Relaxed structures: HfSnPt2S8

The Hf and Pt atoms of HfSnPt2S8 were arranged in different patterns on the sites that they share. All patterns used one cell of 24 atoms with 6 of these sites, and the atoms and the lattice relaxed.

HfSnPt2S8 (C2/m), C2/m order with 67% unlike pairs, relaxed in r2SCAN (VASP):
{"group": "C2/m", "cell": {"a": 12.091, "b": 7.171, "c": 7.323, "beta": 124.77}, "sites": [["Hf", "2a", 0, 0, 0], ["Pt", "4e", 0.25, 0.25, 0], ["S", "4i", 0.2437, 0.5, 0.7729], ["S", "4i", 0.2461, 0.5, 0.2128], ["S", "8j", 0.0066, 0.2505, 0.7595], ["Sn", "2c", 0, 0, 0.5]]}

HfSnPt2S8 (C2/m), C2/m order with 67% unlike pairs, relaxed in PBEsol (VASP):
{"group": "C2/m", "cell": {"a": 11.797, "b": 7.137, "c": 7.262, "beta": 124.29}, "sites": [["Hf", "2a", 0, 0, 0], ["Pt", "4e", 0.25, 0.25, 0], ["S", "4i", 0.24, 0.5, 0.7697], ["S", "4i", 0.2423, 0.5, 0.2089], ["S", "8j", 0.0038, 0.2529, 0.758], ["Sn", "2c", 0, 0, 0.5]]}

HfSnPt2S8 (C2/c), relaxed in PBEsol (VASP):
{"group": "C2/c", "cell": {"a": 12.733, "b": 6.896, "c": 12.162, "beta": 109.36}, "sites": [["Hf", "4b", 0, 0.5, 0], ["Pt", "4a", 0, 0, 0], ["Pt", "4e", 0, 0.2596, 0.75], ["S", "8f", 0.1069, 0.014, 0.8731], ["S", "8f", 0.1154, 0.2359, 0.6302], ["S", "8f", 0.119, 0.4956, 0.3687], ["S", "8f", 0.1205, 0.2363, 0.1252], ["Sn", "4c", 0.25, 0.25, 0]]}

HfSnPt2S8 (C2/m), C2/m order with 33% unlike pairs, relaxed in r2SCAN (VASP):
{"group": "C2/m", "cell": {"a": 12.693, "b": 7.179, "c": 12.182, "beta": 109.08}, "sites": [["Hf", "4e", 0.25, 0.25, 0], ["Pt", "4f", 0.25, 0.25, 0.5], ["Pt", "4i", 0.2498, 0.5, 0.7506], ["S", "4i", 0.129, 0.5, 0.8715], ["S", "4i", 0.1323, 0, 0.8731], ["S", "4i", 0.1407, 0.5, 0.3869], ["S", "4i", 0.1486, 0, 0.382], ["S", "8j", 0.1289, 0.2362, 0.1326], ["S", "8j", 0.1403, 0.2637, 0.6269], ["Sn", "2a", 0, 0, 0], ["Sn", "2d", 0, 0.5, 0.5]]}

HfSnPt2S8 (C2/m), C2/m order with 33% unlike pairs, relaxed in PBEsol (VASP):
{"group": "C2/m", "cell": {"a": 12.625, "b": 7.114, "c": 11.996, "beta": 108.65}, "sites": [["Hf", "4e", 0.25, 0.25, 0], ["Pt", "4f", 0.25, 0.25, 0.5], ["Pt", "4i", 0.2489, 0.5, 0.7528], ["S", "4i", 0.1259, 0.5, 0.873], ["S", "4i", 0.1337, 0, 0.8704], ["S", "4i", 0.1422, 0.5, 0.3856], ["S", "4i", 0.1495, 0, 0.3813], ["S", "8j", 0.1286, 0.238, 0.1344], ["S", "8j", 0.1405, 0.2625, 0.6288], ["Sn", "2a", 0, 0, 0], ["Sn", "2d", 0, 0.5, 0.5]]}
